Relaxed structures: HgZnSeTe

One point defect at a time was put into HgZnSeTe: Hg-on-Zn antisite (next to 4 Te); Zn vacancy (next to 3 Se and 1 Te); Te interstitial. The perfect cell has 32 atoms. Its lattice was held, and the atoms relaxed.

HgZnSeTe (P3m1), relaxed in r2SCAN+SOC (our DFT code):
{"group": "P3m1", "cell": {"a": 4.316, "c": 14.322}, "sites": [["Hg", "1a", 0, 0, 0.2606], ["Hg", "1c", "2/3", "1/3", 0.5099], ["Se", "1a", 0, 0, 0.444], ["Se", "1c", "2/3", "1/3", 0.6963], ["Te", "1a", 0, 0, 0.9292], ["Te", "1c", "2/3", "1/3", 0.1758], ["Zn", "1a", 0, 0, 0.7431], ["Zn", "1c", "2/3", "1/3", 0.9911]]}

HgZnSeTe (P3m1), relaxed in LDA (CP2K):
{"group": "P3m1", "cell": {"a": 4.257, "c": 14.136}, "sites": [["Hg", "1b", "1/3", "2/3", 0.739], ["Hg", "1c", "2/3", "1/3", 0.4894], ["Se", "1b", "1/3", "2/3", 0.5557], ["Se", "1c", "2/3", "1/3", 0.303], ["Te", "1b", "1/3", "2/3", 0.0711], ["Te", "1c", "2/3", "1/3", 0.8253], ["Zn", "1b", "1/3", "2/3", 0.257], ["Zn", "1c", "2/3", "1/3", 0.0095]]}

A neutral Hg-on-Zn antisite (next to 4 Te) in HgZnSeTe (P3m1), 32-atom cell, relaxed in r2SCAN (our DFT code):
{"group": "P3m1", "cell": {"a": 8.647, "c": 14.35}, "sites": [["Hg", "1a", 0, 0, 0.0018], ["Hg", "1a", 0, 0, 0.5066], ["Hg", "1c", "2/3", "1/3", 0.2586], ["Hg", "3d", 0.1727, 0.3455, 0.2627], ["Hg", "3d", 0.5016, 0.0031, 0.5114], ["Se", "1a", 0, 0, 0.6945], ["Se", "1c", "2/3", "1/3", 0.4418], ["Se", "3d", 0.1682, 0.3365, 0.4459], ["Se", "3d", 0.5008, 0.0015, 0.6966], ["Te", "1a", 0, 0, 0.194], ["Te", "1c", "2/3", "1/3", 0.9292], ["Te", "3d", 0.1719, 0.3437, 0.9249], ["Te", "3d", 0.5003, 0.0006, 0.1726], ["Zn", "1c", "2/3", "1/3", 0.7438], ["Zn", "3d", 0.0009, 0.5005, 0.9884], ["Zn", "3d", 0.1662, 0.3323, 0.7407]]}

A neutral Hg-on-Zn antisite (next to 4 Te) in HgZnSeTe (P3m1), 32-atom cell, relaxed in PBEsol (our DFT code):
{"group": "P3m1", "cell": {"a": 8.583, "c": 14.222}, "sites": [["Hg", "1a", 0, 0, 0.0002], ["Hg", "1a", 0, 0, 0.5067], ["Hg", "1c", "2/3", "1/3", 0.2587], ["Hg", "3d", 0.1721, 0.3442, 0.2627], ["Hg", "3d", 0.5015, 0.0029, 0.5112], ["Se", "1a", 0, 0, 0.6946], ["Se", "1c", "2/3", "1/3", 0.4421], ["Se", "3d", 0.1681, 0.3363, 0.446], ["Se", "3d", 0.5008, 0.0016, 0.6967], ["Te", "1a", 0, 0, 0.193], ["Te", "1c", "2/3", "1/3", 0.9294], ["Te", "3d", 0.1721, 0.3442, 0.925], ["Te", "3d", 0.5003, 0.0005, 0.1732], ["Zn", "1c", "2/3", "1/3", 0.7435], ["Zn", "3d", 0.0005, 0.5003, 0.989], ["Zn", "3d", 0.1663, 0.3325, 0.7402]]}

A neutral Hg-on-Zn antisite (next to 4 Te) in HgZnSeTe (P3m1), 32-atom cell, relaxed in r2SCAN+SOC (our DFT code):
{"group": "P3m1", "cell": {"a": 8.633, "c": 14.322}, "sites": [["Hg", "1a", 0, 0, 0.0009], ["Hg", "1a", 0, 0, 0.5067], ["Hg", "1c", "2/3", "1/3", 0.2591], ["Hg", "3d", 0.1721, 0.3441, 0.2629], ["Hg", "3d", 0.5014, 0.0028, 0.5107], ["Se", "1a", 0, 0, 0.6943], ["Se", "1c", "2/3", "1/3", 0.4421], ["Se", "3d", 0.168, 0.3361, 0.4459], ["Se", "3d", 0.5007, 0.0015, 0.6959], ["Te", "1a", 0, 0, 0.1932], ["Te", "1c", "2/3", "1/3", 0.9292], ["Te", "3d", 0.1718, 0.3437, 0.9251], ["Te", "3d", 0.5002, 0.0005, 0.1738], ["Zn", "1c", "2/3", "1/3", 0.7432], ["Zn", "3d", 0.0006, 0.5003, 0.9892], ["Zn", "3d", 0.1663, 0.3326, 0.7403]]}

A neutral Hg-on-Zn antisite (next to 4 Te) in HgZnSeTe (P3m1), 32-atom cell, relaxed in LDA (CP2K):
{"group": "P3m1", "cell": {"a": 8.514, "c": 14.136}, "sites": [["Hg", "1a", 0, 0, 0.0012], ["Hg", "1a", 0, 0, 0.5071], ["Hg", "1c", "2/3", "1/3", 0.26], ["Hg", "3d", 0.1729, 0.3458, 0.2633], ["Hg", "3d", 0.5013, 0.0026, 0.5115], ["Se", "1a", 0, 0, 0.6946], ["Se", "1c", "2/3", "1/3", 0.4427], ["Se", "3d", 0.1682, 0.3364, 0.4462], ["Se", "3d", 0.5008, 0.0015, 0.6968], ["Te", "1a", 0, 0, 0.1942], ["Te", "1c", "2/3", "1/3", 0.9288], ["Te", "3d", 0.172, 0.344, 0.9245], ["Te", "3d", 0.5006, 0.0012, 0.1723], ["Zn", "1c", "2/3", "1/3", 0.7431], ["Zn", "3d", 0.0006, 0.5003, 0.9883], ["Zn", "3d", 0.1662, 0.3325, 0.7398]]}

A neutral Zn vacancy (next to 3 Se and 1 Te) in HgZnSeTe (P3m1), 32-atom cell, relaxed in r2SCAN (our DFT code):
{"group": "P3m1", "cell": {"a": 8.647, "c": 14.35}, "sites": [["Hg", "1a", 0, 0, 0.2713], ["Hg", "1b", "1/3", "2/3", 0.5201], ["Hg", "3d", 0.3408, 0.1704, 0.5204], ["Hg", "3d", 0.5001, 0.0001, 0.2621], ["Se", "1a", 0, 0, 0.4496], ["Se", "1b", "1/3", "2/3", 0.701], ["Se", "3d", 0.0017, 0.5008, 0.4423], ["Se", "3d", 0.3364, 0.1682, 0.6995], ["Te", "1a", 0, 0, 0.916], ["Te", "1b", "1/3", "2/3", 0.1707], ["Te", "3d", 0.329, 0.1645, 0.1737], ["Te", "3d", 0.5015, 0.003, 0.9279], ["Zn", "1b", "1/3", "2/3", 0.9826], ["Zn", "3d", 0.3211, 0.1606, 0.9862], ["Zn", "3d", 0.5106, 0.0211, 0.7364]]}

A neutral Zn vacancy (next to 3 Se and 1 Te) in HgZnSeTe (P3m1), 32-atom cell, relaxed in PBEsol (our DFT code):
{"group": "P3m1", "cell": {"a": 8.583, "c": 14.222}, "sites": [["Hg", "1a", 0, 0, 0.2713], ["Hg", "1b", "1/3", "2/3", 0.5194], ["Hg", "3d", 0.3405, 0.1703, 0.5204], ["Hg", "3d", 0.5003, 0.0006, 0.2618], ["Se", "1a", 0, 0, 0.4504], ["Se", "1b", "1/3", "2/3", 0.7016], ["Se", "3d", 0.0012, 0.5006, 0.4429], ["Se", "3d", 0.3335, 0.1667, 0.7005], ["Te", "1a", 0, 0, 0.9117], ["Te", "1b", "1/3", "2/3", 0.1711], ["Te", "3d", 0.3284, 0.1642, 0.1735], ["Te", "3d", 0.5016, 0.0031, 0.9279], ["Zn", "1b", "1/3", "2/3", 0.9831], ["Zn", "3d", 0.3195, 0.1597, 0.986], ["Zn", "3d", 0.5103, 0.0207, 0.7363]]}

A neutral Zn vacancy (next to 3 Se and 1 Te) in HgZnSeTe (P3m1), 32-atom cell, relaxed in r2SCAN+SOC (our DFT code):
{"group": "P3m1", "cell": {"a": 8.633, "c": 14.322}, "sites": [["Hg", "1a", 0, 0, 0.2707], ["Hg", "1b", "1/3", "2/3", 0.519], ["Hg", "3d", 0.0002, 0.5001, 0.2626], ["Hg", "3d", 0.3398, 0.1699, 0.5197], ["Se", "1a", 0, 0, 0.4494], ["Se", "1b", "1/3", "2/3", 0.7001], ["Se", "3d", 0.0013, 0.5007, 0.4429], ["Se", "3d", 0.3353, 0.1677, 0.699], ["Te", "1a", 0, 0, 0.9176], ["Te", "1b", "1/3", "2/3", 0.172], ["Te", "3d", 0.3297, 0.1648, 0.1748], ["Te", "3d", 0.5013, 0.0027, 0.9276], ["Zn", "1b", "1/3", "2/3", 0.9833], ["Zn", "3d", 0.3228, 0.1614, 0.9866], ["Zn", "3d", 0.5106, 0.0212, 0.735]]}

A neutral Zn vacancy (next to 3 Se and 1 Te) in HgZnSeTe (P3m1), 32-atom cell, relaxed in LDA (CP2K):
{"group": "P3m1", "cell": {"a": 8.514, "c": 14.136}, "sites": [["Hg", "1a", 0, 0, 0.271], ["Hg", "1b", "1/3", "2/3", 0.5188], ["Hg", "3d", 0.3394, 0.1697, 0.5203], ["Hg", "3d", 0.5001, 0.0002, 0.2625], ["Se", "1a", 0, 0, 0.4505], ["Se", "1b", "1/3", "2/3", 0.7016], ["Se", "3d", 0.0009, 0.5004, 0.4436], ["Se", "3d", 0.3327, 0.1663, 0.7008], ["Te", "1a", 0, 0, 0.91], ["Te", "1b", "1/3", "2/3", 0.1706], ["Te", "3d", 0.3287, 0.1644, 0.173], ["Te", "3d", 0.5016, 0.0032, 0.9276], ["Zn", "1b", "1/3", "2/3", 0.9829], ["Zn", "3d", 0.3191, 0.1595, 0.9859], ["Zn", "3d", 0.5096, 0.0191, 0.7366]]}

A neutral Te interstitial in HgZnSeTe (P3m1), 32-atom cell, relaxed in r2SCAN (our DFT code):
{"group": "P3m1", "cell": {"a": 8.647, "c": 14.35}, "sites": [["Hg", "1a", 0, 0, 0.2152], ["Hg", "1b", "1/3", "2/3", 0.4956], ["Hg", "3d", 0.0087, 0.5044, 0.2695], ["Hg", "3d", 0.2989, 0.1494, 0.5039], ["Se", "1a", 0, 0, 0.4099], ["Se", "1b", "1/3", "2/3", 0.6888], ["Se", "3d", 0.2781, 0.139, 0.6885], ["Se", "3d", 0.5044, 0.0088, 0.45], ["Te", "1a", 0, 0, 0.9459], ["Te", "1b", "1/3", "2/3", 0.1755], ["Te", "1c", "2/3", "1/3", 0.6874], ["Te", "3d", 0.0037, 0.5018, 0.9253], ["Te", "3d", 0.3541, 0.177, 0.1736], ["Zn", "1a", 0, 0, 0.769], ["Zn", "1b", "1/3", "2/3", 0.9912], ["Zn", "3d", 0.0136, 0.5068, 0.7409], ["Zn", "3d", 0.3443, 0.1722, 0.9901]]}

A neutral Te interstitial in HgZnSeTe (P3m1), 32-atom cell, relaxed in PBEsol (our DFT code):
{"group": "P3m1", "cell": {"a": 8.583, "c": 14.222}, "sites": [["Hg", "1a", 0, 0, 0.218], ["Hg", "1b", "1/3", "2/3", 0.4982], ["Hg", "3d", 0.0088, 0.5044, 0.2695], ["Hg", "3d", 0.3008, 0.1504, 0.5041], ["Se", "1a", 0, 0, 0.4106], ["Se", "1b", "1/3", "2/3", 0.689], ["Se", "3d", 0.2769, 0.1384, 0.6889], ["Se", "3d", 0.5041, 0.0083, 0.4503], ["Te", "1a", 0, 0, 0.9493], ["Te", "1b", "1/3", "2/3", 0.1752], ["Te", "1c", "2/3", "1/3", 0.6828], ["Te", "3d", 0.0033, 0.5017, 0.9242], ["Te", "3d", 0.3546, 0.1773, 0.1739], ["Zn", "1a", 0, 0, 0.7721], ["Zn", "1b", "1/3", "2/3", 0.9901], ["Zn", "3d", 0.0112, 0.5056, 0.7388], ["Zn", "3d", 0.3459, 0.173, 0.9898]]}

A neutral Te interstitial in HgZnSeTe (P3m1), 32-atom cell, relaxed in r2SCAN+SOC (our DFT code):
{"group": "P3m1", "cell": {"a": 8.633, "c": 14.322}, "sites": [["Hg", "1a", 0, 0, 0.2188], ["Hg", "1b", "1/3", "2/3", 0.4964], ["Hg", "3d", 0.0079, 0.5039, 0.2693], ["Hg", "3d", 0.3007, 0.1503, 0.5039], ["Se", "1a", 0, 0, 0.4115], ["Se", "1b", "1/3", "2/3", 0.6885], ["Se", "3d", 0.2773, 0.1386, 0.6881], ["Se", "3d", 0.5041, 0.0081, 0.4496], ["Te", "1a", 0, 0, 0.9463], ["Te", "1b", "1/3", "2/3", 0.1764], ["Te", "1c", "2/3", "1/3", 0.686], ["Te", "3d", 0.0037, 0.5018, 0.9251], ["Te", "3d", 0.3528, 0.1764, 0.1742], ["Zn", "1a", 0, 0, 0.769], ["Zn", "1b", "1/3", "2/3", 0.9913], ["Zn", "3d", 0.0125, 0.5062, 0.7397], ["Zn", "3d", 0.3445, 0.1722, 0.99]]}

A neutral Te interstitial in HgZnSeTe (P3m1), 32-atom cell, relaxed in LDA (CP2K):
{"group": "P3m1", "cell": {"a": 8.514, "c": 14.136}, "sites": [["Hg", "1a", 0, 0, 0.2222], ["Hg", "1b", "1/3", "2/3", 0.5004], ["Hg", "3d", 0.0086, 0.5043, 0.2695], ["Hg", "3d", 0.3029, 0.1514, 0.5045], ["Se", "1a", 0, 0, 0.4118], ["Se", "1b", "1/3", "2/3", 0.6897], ["Se", "3d", 0.2751, 0.1376, 0.6893], ["Se", "3d", 0.5038, 0.0077, 0.4502], ["Te", "1a", 0, 0, 0.9506], ["Te", "1b", "1/3", "2/3", 0.174], ["Te", "1c", "2/3", "1/3", 0.6793], ["Te", "3d", 0.003, 0.5015, 0.9233], ["Te", "3d", 0.3541, 0.177, 0.1736], ["Zn", "1a", 0, 0, 0.7737], ["Zn", "1b", "1/3", "2/3", 0.9889], ["Zn", "3d", 0.0093, 0.5046, 0.7378], ["Zn", "3d", 0.3463, 0.1732, 0.9895]]}
